Crystal record: Pt2CoAl2 (I4/mmm)

This crystal was modelled from Ru2CoAl2 (I4/mmm; itself made from Ru2Al3 by substitution) by replacing Ru by Pt.

How was it computed?
Our DFT code relaxed the cell in r2SCAN, with our DFT code's soft PAW datasets, plane waves to 500 eV, Gaussian smearing of 0.1 eV. A copy was also relaxed with the hybrid HSE06 (our DFT code) and PBEsol (our DFT code).

Computing times, on virtual CPUs of a shared AMD EPYC server
Method | k-points | One run
r2SCAN (our DFT code) | 13×13×13 | 1.8 min on 1 CPU
r2SCAN (VASP) | 13×13×13 | not given
PBEsol (our DFT code) | 13×13×13 | 58 s on 1 CPU
r2SCAN+rVV10 (our DFT code) | 13×13×13 | 75 s on 1 CPU
TASK (VASP) | 13×13×13 | not given
HSE06 (our DFT code) | 11×11×11 | 45 s on 16 CPUs
PBEsol+DMFT (w2dynamics) | 12×12×12 | not given
One run is the wall time to compute the 5-atom cell from scratch, at fixed geometry with those k-points, plus any analysis of its bands, orbitals and charges, which differs between methods. DMFT's k-points and times are for primitive cells, which can have fewer atoms, and one run covers its bands and all the iterations of its loop.

A machine-learned potential finds that this structure, once disturbed, distorts and gains at least 65 meV per atom. r2SCAN tends to overstate a metal's moments. HSE06 tends to make a metal's bands too wide and its moments too large, so a GGA is often nearer to measurement. The density of states is a broadened average over interpolated bands, and can be 20% or more from the value at the Fermi level itself. Bulk Pt2CoAl2 was computed with parallel spins. At its relaxed geometry under PBEsol, the lower of two antiparallel starts ends within 15 meV per magnetic atom, so the true order is left open. That test may not hold for r2SCAN, which finds much larger moments.

Where are the atoms?
The crystal is tetragonal (I4/mmm). Its primitive cell in POSCAR format:
Pt2CoAl2
1.0
0 -3.2999 0
-3.2999 0 0
1.6499 -1.6499 -6.5472
Al Co Pt
2 1 2
Direct
0.8094 0.1906 0.3813
0.1906 0.8094 0.6187
0 0 0
0.6083 0.3917 0.7834
0.3917 0.6083 0.2166

What is known of its stability?
At 0 K, the machine-learned potential PET-OMat-S finds almost no stiffness against one strain.

What does the calculation predict?
Property | Method and value
Formation energy (eV/atom) | r2SCAN gives −0.613, HSE06 gives −0.830, PBEsol gives −0.536
Spin moment per atom (μB) | r2SCAN gives 0.39, HSE06 gives 0.49, PBEsol gives 0.34
Volume per atom (Å³) | r2SCAN gives 14.26, HSE06 gives 14.53, PBEsol gives 13.98
Density of states at E_F (states/eV per atom) | r2SCAN gives 0.42, HSE06 gives 0.27, PBEsol gives 0.87

It has no band gap in r2SCAN. It has none in HSE06 either. In VASP, r2SCAN gives a density of states at E_F of 0.75 states/eV per atom. Dynamical mean-field theory (PBEsol+DMFT in w2dynamics; U = 7.3 eV and J = 0.88 eV on Co d) describes the paramagnet at 600 K. Such results depend on U and J. The paramagnet is a metal whose quasiparticles are damped, so its mass enhancement is rough. It has a mass enhancement of 5.7 and unscreened d moments of up to 1.6 μB.